Relaxed structures: HfTi3Si4

In HfTi3Si4, a fraction x of the Hf atoms was replaced by Zr. Every composition used one cell of 16 atoms with 2 of these sites, and the atoms and the lattice relaxed.

ZrTi3Si4 (Pmmm), relaxed in PBEsol (VASP):
{"group": "Pmmm", "cell": {"a": 3.658, "b": 4.276, "c": 7.664}, "sites": [["Si", "2q", 0, 0, 0.2565], ["Si", "2t", 0.5, 0.5, 0.2603], ["Ti", "1b", 0.5, 0, 0], ["Ti", "1d", 0.5, 0, 0.5], ["Ti", "1g", 0, 0.5, 0.5], ["Zr", "1e", 0, 0.5, 0]]}
